Relaxed structures: Y2Sc3AlN6

In Y2Sc3AlN6, one Sc atom in 9 (site 2 of 3) was replaced by Ga, Cd or Hf. All runs used one cell of 36 atoms, in which the atoms and the lattice relaxed.

Y2Sc3AlN6 (C2), relaxed in r2SCAN0:
{"group": "C2", "cell": {"a": 5.612, "b": 9.707, "c": 5.584, "beta": 109.3}, "sites": [["Al", "2b", 0, 0.5155, 0.5], ["N", "4c", 0.2283, 0.656, 0.7426], ["N", "4c", 0.2347, 0.8384, 0.2488], ["N", "4c", 0.2441, 0.4992, 0.2559], ["Sc", "2a", 0, 0.664, 0], ["Sc", "2a", 0, 0.9947, 0], ["Sc", "2b", 0, 0.8365, 0.5], ["Y", "2a", 0, 0.3334, 0], ["Y", "2b", 0, 0.1687, 0.5]]}

Y2Sc3AlN6 (C2), relaxed in HSE06:
{"group": "C2", "cell": {"a": 5.617, "b": 9.714, "c": 5.591, "beta": 109.32}, "sites": [["Al", "2b", 0, 0.5147, 0.5], ["N", "4c", 0.2287, 0.6563, 0.7428], ["N", "4c", 0.2351, 0.8385, 0.2491], ["N", "4c", 0.2446, 0.4992, 0.2554], ["Sc", "2a", 0, 0.6641, 0], ["Sc", "2a", 0, 0.9949, 0], ["Sc", "2b", 0, 0.8364, 0.5], ["Y", "2a", 0, 0.3334, 0], ["Y", "2b", 0, 0.1685, 0.5]]}

Ga substituting for Sc (site 2 of 3) in Y2Sc3AlN6 (C2), 1 in 9, relaxed in r2SCAN:
36
Lattice="-0.9699 -4.9058 -5.2914 -0.9699 4.9058 -5.2914 7.4089 0 -5.2293" pbc="T T T"
N 3.599 -0.001 -14.48
Sc 4.558 -1.62 -13.177
Y 4.558 1.627 -13.177
N -0.041 0.017 -11.891
N 5.516 -0.001 -11.873
N 2.848 -1.67 -11.793
Ga 0.853 1.233 -10.562
Sc 3.683 -0.086 -10.532
Sc 6.429 1.611 -10.496
Sc 6.402 4.82 -10.53
N 1.897 -3.311 -9.193
N 4.547 -1.543 -9.17
N 1.747 0.017 -9.233
N -0.779 1.536 -9.244
N 4.672 1.525 -9.187
Al 2.655 -4.75 -8.014
Y -0.067 -3.236 -7.913
Sc 2.705 -1.596 -7.897
Al 5.527 0.057 -7.885
Y 2.743 1.669 -7.92
Al 0.021 0.155 -7.819
N 0.849 -1.337 -6.771
N 3.455 -3.37 -6.589
N 6.508 -1.543 -6.601
N 3.695 -0.011 -6.598
N 6.382 1.525 -6.583
N 0.78 1.595 -6.64
Y -0.913 -1.654 -5.297
Sc 1.823 -0.044 -5.271
Sc 4.626 1.611 -5.274
Y 1.823 3.23 -5.271
Y 4.559 -1.654 -5.245
N -0.172 3.236 -4.04
N -0.049 -0.011 -3.943
N 2.797 -1.337 -3.77
Sc 0.941 -1.596 -2.644

Ga substituting for Sc (site 2 of 3) in Y2Sc3AlN6 (C2), 1 in 9, relaxed in PBEsol:
36
Lattice="-0.9574 -4.8684 -5.2616 -0.9574 4.8684 -5.2616 7.3721 0 -5.2106" pbc="T T T"
N 3.597 -0.003 -14.41
Sc 4.548 -1.614 -13.111
Y 4.548 1.617 -13.111
N -0.035 0.011 -11.825
N 5.499 -0.003 -11.813
N 2.836 -1.642 -11.75
Sc 3.677 -0.075 -10.483
Ga 0.862 1.261 -10.506
Sc 6.376 4.793 -10.478
Sc 6.41 1.601 -10.448
N 1.759 0.011 -9.188
N -0.782 1.527 -9.187
N 1.901 -3.283 -9.149
N 4.53 -1.531 -9.131
N 4.654 1.523 -9.148
Al 2.683 -4.74 -7.963
Y -0.045 -3.216 -7.869
Sc 2.703 -1.583 -7.867
Y 2.726 1.652 -7.882
Al -0.002 0.129 -7.788
Al 5.505 0.051 -7.85
N 0.862 -1.348 -6.722
N 3.463 -3.341 -6.563
N 6.48 -1.531 -6.569
N 3.677 -0.007 -6.563
N 6.357 1.523 -6.552
N 0.78 1.585 -6.601
Y -0.902 -1.649 -5.264
Sc 4.601 1.601 -5.252
Y 4.54 -1.649 -5.225
Sc 1.819 -0.04 -5.245
Y 1.819 3.212 -5.245
N -0.155 3.226 -4.001
N -0.039 -0.007 -3.926
N 2.776 -1.348 -3.767
Sc 0.935 -1.583 -2.622

Ga substituting for Sc (site 2 of 3) in Y2Sc3AlN6 (C2), 1 in 9, relaxed in r2SCAN+SOC:
36
Lattice="-0.9696 -4.9059 -5.2915 -0.9696 4.9059 -5.2915 7.4089 0 -5.2298" pbc="T T T"
N 3.597 -0.001 -14.479
Sc 4.558 -1.621 -13.177
Y 4.558 1.628 -13.177
N -0.043 0.016 -11.889
N 5.519 -0.001 -11.875
N 2.848 -1.669 -11.794
Ga 0.854 1.232 -10.563
Sc 3.683 -0.086 -10.533
Sc 6.429 1.611 -10.496
Sc 6.402 4.82 -10.531
N 1.897 -3.311 -9.193
N 4.548 -1.542 -9.171
N 1.75 0.016 -9.236
N -0.778 1.536 -9.243
N 4.673 1.525 -9.188
Al 2.66 -4.751 -8.017
Y -0.065 -3.237 -7.913
Sc 2.705 -1.595 -7.898
Al 5.528 0.057 -7.886
Y 2.742 1.669 -7.921
Al 0.017 0.155 -7.816
N 0.849 -1.337 -6.772
N 3.455 -3.37 -6.59
N 6.507 -1.542 -6.601
N 3.695 -0.011 -6.599
N 6.383 1.525 -6.584
N 0.78 1.595 -6.64
Y -0.913 -1.654 -5.297
Sc 1.823 -0.044 -5.271
Sc 4.626 1.611 -5.276
Y 1.823 3.23 -5.271
Y 4.559 -1.654 -5.245
N -0.172 3.236 -4.039
N -0.048 -0.011 -3.943
N 2.797 -1.337 -3.77
Sc 0.941 -1.595 -2.644

Ga substituting for Sc (site 2 of 3) in Y2Sc3AlN6 (C2), 1 in 9, relaxed in r2SCAN0:
36
Lattice="-0.9652 -4.8864 -5.27 -0.9652 4.8864 -5.27 7.3854 0 -5.2104" pbc="T T T"
N 3.586 0.003 -14.422
Sc 4.546 -1.615 -13.125
Y 4.546 1.626 -13.125
N 2.836 -1.652 -11.754
N -0.043 0.017 -11.837
N 5.506 0.003 -11.828
Sc 3.665 -0.081 -10.493
Ga 0.853 1.224 -10.52
Sc 6.409 1.605 -10.459
Sc 6.392 4.805 -10.488
N 1.892 -3.303 -9.159
N 1.749 0.017 -9.203
N -0.77 1.529 -9.215
N 4.662 1.519 -9.151
N 4.532 -1.543 -9.137
Al 2.655 -4.741 -7.982
Y -0.062 -3.224 -7.88
Sc 2.698 -1.591 -7.864
Al 5.511 0.062 -7.855
Y 2.734 1.662 -7.89
Al 0.017 0.146 -7.788
N 0.852 -1.34 -6.741
N 3.441 -3.357 -6.555
N 6.49 -1.543 -6.573
N 3.685 -0.011 -6.575
N 6.36 1.519 -6.56
N 0.78 1.584 -6.611
Y -0.912 -1.641 -5.277
Sc 1.818 -0.043 -5.25
Sc 4.613 1.605 -5.252
Y 1.818 3.217 -5.25
Y 4.548 -1.641 -5.223
N -0.165 3.234 -4.016
N -0.048 -0.011 -3.926
N 2.785 -1.34 -3.76
Sc 0.939 -1.591 -2.636

Ga substituting for Sc (site 2 of 3) in Y2Sc3AlN6 (C2), 1 in 9, relaxed in HSE06:
36
Lattice="-0.9652 -4.8898 -5.2775 -0.9652 4.8898 -5.2775 7.3938 0 -5.2193" pbc="T T T"
N 3.592 0.002 -14.445
Sc 4.553 -1.619 -13.145
Y 4.553 1.626 -13.145
N -0.046 0.015 -11.854
N 2.841 -1.654 -11.772
N 5.514 0.002 -11.846
Sc 3.673 -0.081 -10.509
Ga 0.856 1.238 -10.536
Sc 6.419 1.606 -10.473
Sc 6.398 4.809 -10.504
N 1.895 -3.302 -9.174
N 4.54 -1.542 -9.151
N 1.758 0.015 -9.217
N -0.776 1.532 -9.222
N 4.666 1.524 -9.167
Al 2.668 -4.747 -7.996
Y -0.059 -3.228 -7.892
Sc 2.702 -1.591 -7.879
Al 5.518 0.056 -7.868
Y 2.736 1.661 -7.902
Al 0.009 0.143 -7.797
N 0.855 -1.346 -6.747
N 3.453 -3.358 -6.571
N 6.496 -1.542 -6.584
N 3.687 -0.011 -6.583
N 6.37 1.524 -6.569
N 0.782 1.588 -6.62
Y -0.912 -1.643 -5.283
Sc 1.821 -0.043 -5.258
Sc 4.617 1.606 -5.262
Y 1.821 3.223 -5.258
Y 4.554 -1.643 -5.233
N -0.164 3.236 -4.021
N -0.045 -0.011 -3.934
N 2.787 -1.346 -3.769
Sc 0.94 -1.591 -2.638

Cd substituting for Sc (site 2 of 3) in Y2Sc3AlN6 (C2), 1 in 9, relaxed in r2SCAN:
36
Lattice="-0.9132 -4.8745 -5.3248 -0.9132 4.8745 -5.3248 7.5827 0 -5.3741" pbc="T T T"
Y 4.797 1.62 -13.353
N 3.042 -1.657 -11.977
N 5.8 -0.018 -12.039
Y 1.006 -1.565 -10.666
Sc 3.865 -0.08 -10.683
Cd 1.006 1.54 -10.666
Sc 6.642 4.795 -10.699
Sc 6.671 1.6 -10.631
N 2.154 -0.082 -9.37
N 2.055 -3.296 -9.325
N 4.783 -1.527 -9.323
N 4.88 1.52 -9.314
N -0.8 1.489 -9.161
Al 2.997 -4.723 -8.264
Y 0.086 -3.238 -7.972
Sc 2.88 -1.577 -8.05
Al 5.71 0.046 -8.028
Y 2.838 1.636 -8.036
Sc 5.71 3.204 -8.028
Al -0.073 0.152 -7.743
N 3.725 -3.385 -6.846
N 0.944 -1.342 -6.822
N 6.637 -1.527 -6.734
N 3.819 -0.003 -6.683
N 6.54 1.52 -6.742
N 0.869 1.578 -6.682
Y 4.704 -1.667 -5.38
Sc 4.749 1.6 -5.425
Y -0.866 -1.667 -5.302
Sc 1.919 -0.016 -5.341
N 0.019 -0.003 -3.999
N 5.62 -0.018 -4.017
N -0.117 3.217 -4.03
N 2.893 -1.342 -3.86
Sc 0.957 -1.577 -2.633
N 1.684 -0.082 -1.312

Cd substituting for Sc (site 2 of 3) in Y2Sc3AlN6 (C2), 1 in 9, relaxed in PBEsol:
36
Lattice="-0.9119 -4.8448 -5.2894 -0.9119 4.8448 -5.2894 7.5173 0 -5.3289" pbc="T T T"
Y 4.745 1.608 -13.256
N 2.993 -1.63 -11.901
N 5.728 -0.02 -11.946
Y 0.986 -1.558 -10.592
Sc 3.825 -0.071 -10.604
Cd 0.986 1.543 -10.592
Sc 6.609 1.593 -10.564
Y 3.749 3.186 -10.624
Sc 6.576 4.774 -10.62
N 2.026 -3.272 -9.257
N 4.725 -1.525 -9.259
N 2.111 -0.084 -9.288
N 4.826 1.518 -9.25
N -0.813 1.49 -9.113
Al 2.954 -4.722 -8.161
Sc 2.849 -1.575 -7.986
Al 5.656 0.044 -7.967
Y 2.805 1.625 -7.976
Sc 5.656 3.191 -7.967
Y 0.079 -3.22 -7.918
Al -0.07 0.123 -7.734
N 3.697 -3.355 -6.782
N 0.937 -1.345 -6.77
N 6.588 -1.525 -6.675
N 6.487 1.518 -6.684
N 3.782 0.001 -6.629
N 0.858 1.572 -6.637
Sc 4.704 1.593 -5.37
Y -0.865 -1.659 -5.271
Sc 1.898 -0.014 -5.303
N 0.014 0.001 -3.976
N 5.585 -0.02 -3.988
N -0.109 3.215 -3.993
N 2.859 -1.345 -3.835
Sc 0.946 -1.575 -2.619
N 1.685 -0.084 -1.317

Cd substituting for Sc (site 2 of 3) in Y2Sc3AlN6 (C2), 1 in 9, relaxed in r2SCAN+SOC:
36
Lattice="-0.9131 -4.874 -5.3243 -0.9131 4.874 -5.3243 7.5827 0 -5.3737" pbc="T T T"
Y 4.797 1.62 -13.352
N 3.043 -1.658 -11.976
N 5.801 -0.018 -12.038
Y 1.006 -1.565 -10.665
Sc 3.865 -0.08 -10.682
Cd 1.006 1.539 -10.665
Sc 6.642 4.794 -10.698
Sc 6.671 1.6 -10.63
N 2.155 -0.081 -9.37
N 2.055 -3.295 -9.325
N 4.784 -1.526 -9.321
N 4.88 1.52 -9.314
N -0.8 1.489 -9.16
Al 2.997 -4.721 -8.265
Y 0.087 -3.238 -7.971
Sc 2.88 -1.576 -8.049
Al 5.71 0.044 -8.028
Y 2.838 1.636 -8.035
Sc 5.71 3.203 -8.028
Al -0.073 0.153 -7.741
N 3.724 -3.385 -6.846
N 0.944 -1.342 -6.822
N 6.636 -1.526 -6.734
N 3.819 -0.003 -6.683
N 6.541 1.52 -6.742
N 0.87 1.579 -6.681
Y 4.703 -1.667 -5.38
Sc 4.749 1.6 -5.425
Y -0.866 -1.667 -5.302
Sc 1.919 -0.016 -5.341
N 0.019 -0.003 -3.999
N 5.62 -0.018 -4.017
N -0.118 3.216 -4.03
N 2.893 -1.342 -3.859
Sc 0.957 -1.576 -2.632
N 1.682 -0.081 -1.311

Hf substituting for Sc (site 2 of 3) in Y2Sc3AlN6 (C2), 1 in 9, relaxed in r2SCAN:
36
Lattice="-0.954 -4.8691 -5.2897 -0.954 4.8691 -5.2897 7.5028 0 -5.2668" pbc="T T T"
Sc 4.662 -1.595 -13.205
N 2.838 -1.512 -11.934
N -0.006 0.011 -11.874
N 5.684 0.005 -11.936
N 2.674 1.53 -11.92
N 5.699 3.296 -11.863
Y 6.532 -1.623 -10.555
Sc 3.736 -0.047 -10.563
Hf 0.911 1.598 -10.572
Y 3.747 3.246 -10.565
Sc 6.543 4.822 -10.557
N 4.58 -1.573 -9.258
N 1.828 0.011 -9.269
N 4.595 -4.864 -9.185
N -1.016 -1.512 -9.209
N -0.852 1.53 -9.224
N 4.794 1.525 -9.199
Al 2.913 -4.731 -7.925
Y -0.02 -3.239 -7.935
Y 5.616 -3.205 -7.915
Sc 2.804 -1.592 -7.936
Al -0.137 0.139 -7.929
Al 5.616 0.174 -7.915
Y 2.796 1.631 -7.919
N 0.804 1.499 -6.653
N 1.033 -1.645 -6.553
N 3.788 -0.01 -6.638
N 6.439 1.525 -6.632
Sc 1.865 -0.055 -5.282
Sc -0.951 1.592 -5.291
Sc 4.681 1.592 -5.273
Y 1.865 3.224 -5.282
N 2.697 -1.645 -4.011
N -0.058 -0.01 -3.926
N 2.926 1.499 -3.911
Sc 0.926 -1.592 -2.628

Hf substituting for Sc (site 2 of 3) in Y2Sc3AlN6 (C2), 1 in 9, relaxed in PBEsol:
36
Lattice="-0.9427 -4.8339 -5.256 -0.9427 4.8339 -5.256 7.4582 0 -5.2413" pbc="T T T"
Sc 4.644 -1.588 -13.128
N 2.835 -1.51 -11.854
N 5.639 0.003 -11.853
N 0.019 0.012 -11.813
N 2.669 1.525 -11.843
Y 6.498 -1.615 -10.497
Sc 3.727 -0.038 -10.503
Hf 0.915 1.591 -10.507
Y 3.732 3.219 -10.502
Sc 6.504 4.796 -10.497
N -1.005 -1.51 -9.16
N 4.567 -1.548 -9.188
N 1.811 0.012 -9.201
N -0.84 1.525 -9.171
N 4.765 1.52 -9.152
N 4.592 -4.83 -9.147
Al 2.861 -4.724 -7.876
Y 5.587 -3.191 -7.872
Sc 2.79 -1.583 -7.886
Al -0.089 0.109 -7.882
Al 5.587 0.125 -7.872
Y 2.792 1.619 -7.871
N 6.606 -1.548 -6.556
N 3.757 -0.01 -6.59
N 0.811 1.501 -6.608
N 6.408 1.52 -6.592
N 1.022 -1.616 -6.527
Sc 1.858 -0.041 -5.251
Sc -0.94 1.585 -5.257
Y 1.858 3.195 -5.251
Sc 4.655 1.585 -5.245
N 2.693 -1.616 -3.975
N -0.042 -0.01 -3.912
N 2.904 1.501 -3.894
Sc 0.925 -1.583 -2.616
Y 0.923 1.619 -2.632

Hf substituting for Sc (site 2 of 3) in Y2Sc3AlN6 (C2), 1 in 9, relaxed in r2SCAN+SOC:
36
Lattice="-0.9542 -4.8691 -5.2894 -0.9542 4.8691 -5.2894 7.5018 0 -5.2661" pbc="T T T"
Sc 4.661 -1.594 -13.204
N 2.838 -1.513 -11.932
N -0.002 0.011 -11.876
N 5.68 0.005 -11.933
N 2.672 1.53 -11.918
N 5.697 3.296 -11.862
Y 6.53 -1.623 -10.555
Sc 3.735 -0.047 -10.563
Hf 0.91 1.598 -10.571
Y 3.746 3.246 -10.564
Sc 6.541 4.822 -10.556
N 4.579 -1.573 -9.257
N 1.823 0.011 -9.266
N 4.596 -4.865 -9.186
N -1.017 -1.513 -9.21
N -0.852 1.53 -9.224
N 4.793 1.525 -9.198
Al 2.906 -4.729 -7.921
Y -0.021 -3.238 -7.935
Y 5.615 -3.205 -7.915
Sc 2.803 -1.592 -7.934
Al -0.131 0.14 -7.931
Al 5.615 0.174 -7.915
Y 2.796 1.631 -7.918
N 0.805 1.499 -6.653
N 1.033 -1.645 -6.552
N 3.788 -0.011 -6.638
N 6.438 1.525 -6.632
Sc 1.864 -0.055 -5.282
Sc -0.951 1.592 -5.291
Sc 4.68 1.592 -5.272
Y 1.864 3.224 -5.282
N 2.696 -1.645 -4.011
N -0.059 -0.011 -3.926
N 2.924 1.499 -3.911
Sc 0.926 -1.592 -2.629

Hf substituting for Sc (site 2 of 3) in Y2Sc3AlN6 (C2), 1 in 9, relaxed in HSE06:
36
Lattice="-0.9489 -4.8542 -5.274 -0.9489 4.8542 -5.274 7.4885 0 -5.2559" pbc="T T T"
Sc 4.659 -1.594 -13.17
N 2.839 -1.51 -11.9
N 5.669 0.005 -11.898
N 2.677 1.527 -11.887
N 0.003 0.011 -11.843
N 5.688 3.292 -11.839
Y 6.522 -1.617 -10.529
Sc 3.737 -0.046 -10.536
Hf 0.915 1.591 -10.542
Y 3.745 3.237 -10.537
Sc 6.53 4.808 -10.53
N 4.598 -4.85 -9.168
N 4.579 -1.562 -9.227
N -1.01 -1.51 -9.184
N 1.827 0.011 -9.241
N -0.847 1.527 -9.197
N 4.786 1.522 -9.177
Al 2.9 -4.724 -7.905
Y -0.018 -3.228 -7.913
Y 5.608 -3.198 -7.896
Sc 2.801 -1.588 -7.915
Al -0.122 0.13 -7.905
Al 5.608 0.157 -7.896
Y 2.796 1.626 -7.897
N 3.778 -0.009 -6.615
N 0.807 1.499 -6.633
N 6.43 1.522 -6.615
N 1.03 -1.632 -6.541
Sc 1.864 -0.052 -5.268
Sc -0.946 1.584 -5.276
Sc 4.673 1.584 -5.26
Y 1.864 3.215 -5.268
N 2.697 -1.632 -3.995
N -0.051 -0.009 -3.921
N 2.92 1.499 -3.903
Sc 0.926 -1.588 -2.621
